Relaxed structures: Pd9ZnBi2

One point defect at a time was put into Pd9ZnBi2: Zn-on-Pd antisite (site 4 of 4); Zn-on-Bi antisite; Pd-on-Bi antisite. The perfect cell has 24 atoms. Its lattice was held, and the atoms relaxed.

Pd9ZnBi2 (P4/mmm), relaxed in PBEsol:
{"group": "P4/mmm", "cell": {"a": 4.009, "c": 11.884}, "sites": [["Bi", "2h", 0.5, 0.5, 0.3201], ["Pd", "1a", 0, 0, 0], ["Pd", "2e", 0, 0.5, 0.5], ["Pd", "2g", 0, 0, 0.3321], ["Pd", "4i", 0, 0.5, 0.1541], ["Zn", "1c", 0.5, 0.5, 0]]}

A neutral Zn-on-Pd antisite (site 4 of 4) in Pd9ZnBi2 (P4/mmm), 24-atom cell, relaxed in r2SCAN:
24
Lattice="-4.0399 4.0399 0 -4.0399 -4.0399 0 4.0399 0 11.9837" pbc="T T T"
Pd -4.04 -3.919 0.037
Pd -4.04 -0.121 0.037
Zn -4.04 -2.02 1.76
Pd -4.04 2.02 1.785
Pd -6.06 0 1.852
Pd -2.02 0 1.852
Bi -1.873 -2.02 3.916
Pd -4.04 -0.191 3.884
Pd 0 0.191 3.884
Bi -2.167 2.02 3.916
Pd 0 -2.02 6.017
Pd -6.06 0 5.97
Pd -2.02 0 5.97
Pd 0 2.02 6.03
Pd -4.04 0 8.011
Pd 0 0 8.011
Bi -2.048 -2.02 8.164
Bi -1.991 2.02 8.164
Pd 0 -2.02 10.092
Pd -2.02 0 10.162
Pd 2.02 0 10.162
Pd 0 2.02 10.212
Zn -1.976 2.02 11.958
Zn 1.976 2.02 11.958

A neutral Zn-on-Pd antisite (site 4 of 4) in Pd9ZnBi2 (P4/mmm), 24-atom cell, relaxed in PBEsol:
24
Lattice="-4.0089 4.0089 0 -4.0089 -4.0089 0 4.0089 0 11.8843" pbc="T T T"
Pd -4.009 -3.915 0.03
Pd -4.009 -0.094 0.03
Zn -4.009 -2.004 1.739
Pd -6.013 0 1.841
Pd -2.004 0 1.841
Pd -4.009 2.004 1.793
Bi -1.874 -2.004 3.883
Pd -4.009 -0.167 3.869
Pd 0 0.167 3.869
Bi -2.135 2.004 3.883
Pd -6.013 0 5.928
Pd -2.004 0 5.928
Pd 0 -2.004 5.962
Pd 0 2.004 5.976
Pd -4.009 0.003 7.944
Pd 0 -0.003 7.944
Bi -2.026 -2.004 8.088
Bi -1.983 2.004 8.088
Pd 0 -2.004 10.021
Pd -2.004 0 10.068
Pd 2.004 0 10.068
Pd 0 2.004 10.1
Zn -1.958 2.004 11.858
Zn 1.958 2.004 11.858

A neutral Zn-on-Bi antisite in Pd9ZnBi2 (P4/mmm), 24-atom cell, relaxed in r2SCAN:
{"group": "I4mm", "cell": {"a": 5.713, "c": 23.967}, "sites": [["Bi", "2a", 0, 0, 0.3393], ["Bi", "2a", 0, 0, 0.6601], ["Bi", "2a", 0, 0, 0.8346], ["Pd", "4b", 0, 0.5, 0.0015], ["Pd", "4b", 0, 0.5, 0.1644], ["Pd", "4b", 0, 0.5, 0.3335], ["Pd", "8c", 0.2441, 0.2441, 0.2465], ["Pd", "8c", 0.2442, 0.2442, 0.0799], ["Pd", "8c", 0.2491, 0.2491, 0.9238], ["Zn", "2a", 0, 0, 0.0021], ["Zn", "2a", 0, 0, 0.1614], ["Zn", "2a", 0, 0, 0.5032]]}

A neutral Zn-on-Bi antisite in Pd9ZnBi2 (P4/mmm), 24-atom cell, relaxed in PBEsol:
{"group": "I4mm", "cell": {"a": 5.669, "c": 23.769}, "sites": [["Bi", "2a", 0, 0, 0.3389], ["Bi", "2a", 0, 0, 0.6603], ["Bi", "2a", 0, 0, 0.8345], ["Pd", "4b", 0, 0.5, 0.0015], ["Pd", "4b", 0, 0.5, 0.1644], ["Pd", "4b", 0, 0.5, 0.3336], ["Pd", "8c", 0.2442, 0.2442, 0.0799], ["Pd", "8c", 0.2442, 0.2442, 0.2466], ["Pd", "8c", 0.2491, 0.2491, 0.9236], ["Zn", "2a", 0, 0, 0.0019], ["Zn", "2a", 0, 0, 0.1617], ["Zn", "2a", 0, 0, 0.5032]]}

A neutral Pd-on-Bi antisite in Pd9ZnBi2 (P4/mmm), 24-atom cell, relaxed in r2SCAN:
{"group": "I4mm", "cell": {"a": 5.713, "c": 23.967}, "sites": [["Bi", "2a", 0, 0, 0.3384], ["Bi", "2a", 0, 0, 0.6605], ["Bi", "2a", 0, 0, 0.8357], ["Pd", "2a", 0, 0, 0.1625], ["Pd", "4b", 0, 0.5, 0.0009], ["Pd", "4b", 0, 0.5, 0.1641], ["Pd", "4b", 0, 0.5, 0.3342], ["Pd", "8c", 0.2459, 0.2459, 0.0787], ["Pd", "8c", 0.2467, 0.2467, 0.2476], ["Pd", "8c", 0.2492, 0.2492, 0.9236], ["Zn", "2a", 0, 0, 0.0019], ["Zn", "2a", 0, 0, 0.5027]]}

A neutral Pd-on-Bi antisite in Pd9ZnBi2 (P4/mmm), 24-atom cell, relaxed in PBEsol:
{"group": "I4mm", "cell": {"a": 5.669, "c": 23.769}, "sites": [["Bi", "2a", 0, 0, 0.3384], ["Bi", "2a", 0, 0, 0.6607], ["Bi", "2a", 0, 0, 0.835], ["Pd", "2a", 0, 0, 0.1626], ["Pd", "4b", 0, 0.5, 0.0009], ["Pd", "4b", 0, 0.5, 0.1641], ["Pd", "4b", 0, 0.5, 0.3343], ["Pd", "8c", 0.2452, 0.2452, 0.079], ["Pd", "8c", 0.2461, 0.2461, 0.2475], ["Pd", "8c", 0.2491, 0.2491, 0.9235], ["Zn", "2a", 0, 0, 0.0016], ["Zn", "2a", 0, 0, 0.5028]]}
